Relaxed structures: TiCoCuAl

In TiCoCuAl, every Ti atom was replaced by Hf, Ta or W. Each began in the structure of TiCoCuAl, and the atoms and the lattice relaxed within its symmetry.

TiCoCuAl (Pmm2), relaxed in optB86b-vdW (VASP):
{"group": "Pmm2", "cell": {"a": 2.663, "b": 3.868, "c": 5.059}, "sites": [["Al", "1a", 0, 0, 0.4614], ["Co", "1d", 0.5, 0.5, 0.2791], ["Cu", "1a", 0, 0, 0.9937], ["Ti", "1d", 0.5, 0.5, 0.7658]]}

TiCoCuAl (Pmm2), relaxed in LDA (SIESTA):
{"group": "Pmm2", "cell": {"a": 2.606, "b": 3.827, "c": 4.962}, "sites": [["Al", "1a", 0, 0, 0.4614], ["Co", "1d", 0.5, 0.5, 0.2775], ["Cu", "1a", 0, 0, 0.9934], ["Ti", "1d", 0.5, 0.5, 0.7677]]}

HfCoCuAl (Pmm2), relaxed in optB86b-vdW (VASP):
{"group": "Pmm2", "cell": {"a": 2.833, "b": 3.779, "c": 5.38}, "sites": [["Al", "1a", 0, 0, 0.4467], ["Co", "1d", 0.5, 0.5, 0.2776], ["Cu", "1a", 0, 0, 0.0085], ["Hf", "1d", 0.5, 0.5, 0.7672]]}

HfCoCuAl (Pmm2), relaxed in LDA (SIESTA):
{"group": "Pmm2", "cell": {"a": 2.749, "b": 3.759, "c": 5.268}, "sites": [["Al", "1a", 0, 0, 0.4474], ["Co", "1d", 0.5, 0.5, 0.2759], ["Cu", "1a", 0, 0, 0.0082], ["Hf", "1d", 0.5, 0.5, 0.7685]]}

TaCoCuAl (Pmm2), relaxed in optB86b-vdW (VASP):
{"group": "Pmm2", "cell": {"a": 2.728, "b": 3.879, "c": 5.159}, "sites": [["Al", "1a", 0, 0, 0.4587], ["Co", "1d", 0.5, 0.5, 0.2758], ["Cu", "1a", 0, 0, 0.0003], ["Ta", "1d", 0.5, 0.5, 0.7652]]}

TaCoCuAl (Pmm2), relaxed in LDA (SIESTA):
{"group": "Pmm2", "cell": {"a": 2.673, "b": 3.83, "c": 5.075}, "sites": [["Al", "1a", 0, 0, 0.4582], ["Co", "1d", 0.5, 0.5, 0.2749], ["Cu", "1a", 0, 0, 0.0002], ["Ta", "1d", 0.5, 0.5, 0.7666]]}

WCoCuAl (started in Pmm2), relaxed in PBEsol (Quantum ESPRESSO):
{"group": "P4mm", "cell": {"a": 2.79, "c": 6.427}, "sites": [["Al", "1a", 0, 0, 0.4606], ["Co", "1b", 0.5, 0.5, 0.2533], ["Cu", "1a", 0, 0, 0.025], ["W", "1b", 0.5, 0.5, 0.761]]}

WCoCuAl (Pmm2), relaxed in optB86b-vdW (VASP):
{"group": "Pmm2", "cell": {"a": 2.795, "b": 2.797, "c": 6.52}, "sites": [["Al", "1a", 0, 0, 0.5392], ["Co", "1d", 0.5, 0.5, 0.7453], ["Cu", "1a", 0, 0, 0.9752], ["W", "1d", 0.5, 0.5, 0.2403]]}

WCoCuAl (Pmm2), relaxed in LDA (SIESTA):
{"group": "Pmm2", "cell": {"a": 2.767, "b": 2.77, "c": 6.388}, "sites": [["Al", "1a", 0, 0, 0.5404], ["Co", "1d", 0.5, 0.5, 0.7464], ["Cu", "1a", 0, 0, 0.9743], ["W", "1d", 0.5, 0.5, 0.2389]]}

HfCoCuAl (Pmm2), held on the lattice of TiCoCuAl, relaxed in r2SCAN (VASP):
{"group": "Pmm2", "cell": {"a": 2.654, "b": 3.862, "c": 5.059}, "sites": [["Al", "1a", 0, 0, 0.4514], ["Co", "1d", 0.5, 0.5, 0.277], ["Cu", "1a", 0, 0, 0.0027], ["Hf", "1d", 0.5, 0.5, 0.7689]]}

HfCoCuAl (Pmm2), held on the lattice of TiCoCuAl, relaxed in optB86b-vdW (VASP):
{"group": "Pmm2", "cell": {"a": 2.663, "b": 3.869, "c": 5.059}, "sites": [["Al", "1a", 0, 0, 0.4524], ["Co", "1d", 0.5, 0.5, 0.2767], ["Cu", "1a", 0, 0, 0.0017], ["Hf", "1d", 0.5, 0.5, 0.7692]]}

HfCoCuAl (Pmm2), held on the lattice of TiCoCuAl, relaxed in LDA (SIESTA):
{"group": "Pmm2", "cell": {"a": 2.606, "b": 3.826, "c": 4.962}, "sites": [["Al", "1a", 0, 0, 0.4532], ["Co", "1d", 0.5, 0.5, 0.276], ["Cu", "1a", 0, 0, 0.0014], ["Hf", "1d", 0.5, 0.5, 0.7694]]}
